Relaxed structures: Zr3Cd

Films of Zr3Cd with (111) faces were cut to different thicknesses. Each has the bulk's composition, and bare surfaces. The in-plane lattice was held at the bulk's, and all atoms relaxed.

Zr3Cd (Pm-3m), relaxed in PBEsol (GPAW):
{"group": "Pm-3m", "cell": {"a": 4.384}, "sites": [["Cd", "1a", 0, 0, 0], ["Zr", "3c", 0, 0.5, 0.5]]}

The (111) surface of Zr3Cd (Pm-3m), 5.1 Å film, relaxed in PBEsol (GPAW):
8
Lattice="6.2 0 0 -3.1 5.3694 0 0 0 15.5322" pbc="T T F"
Cd 3.1 1.79 6.47
Zr 0 1.802 6.592
Zr -1.539 4.468 6.592
Zr 1.539 4.468 6.592
Zr 1.561 0.901 8.94
Zr 4.639 0.901 8.94
Zr 3.1 3.567 8.94
Cd 0 3.58 9.063

The (111) surface of Zr3Cd (Pm-3m), 7.6 Å film, relaxed in PBEsol (GPAW):
12
Lattice="6.2 0 0 -3.1 5.3694 0 0 0 18.0643" pbc="T T F"
Cd 3.1 1.79 6.471
Zr 0 1.826 6.566
Zr -1.518 4.456 6.566
Zr 1.518 4.456 6.566
Zr 1.55 0.895 9.032
Zr 4.65 0.895 9.032
Cd 0 3.58 9.032
Zr 3.1 3.58 9.032
Zr -1.518 2.703 11.498
Zr 1.518 2.703 11.498
Zr 0 5.333 11.498
Cd 0 0 11.594

The (111) surface of Zr3Cd (Pm-3m), 10.1 Å film, relaxed in PBEsol (GPAW):
16
Lattice="6.2 0 0 -3.1 5.3694 0 0 0 20.5965" pbc="T T F"
Cd 3.1 1.79 6.464
Zr 0 1.831 6.596
Zr -1.514 4.454 6.596
Zr 1.514 4.454 6.596
Zr 1.549 0.894 8.999
Zr 4.651 0.894 8.999
Zr 3.1 3.581 8.999
Cd 0 3.58 9.074
Cd 0 0 11.523
Zr -1.549 2.685 11.597
Zr 1.549 2.685 11.597
Zr 0 5.368 11.597
Zr 0 1.749 14
Zr -1.586 4.495 14
Zr 1.586 4.495 14
Cd 3.1 1.79 14.132
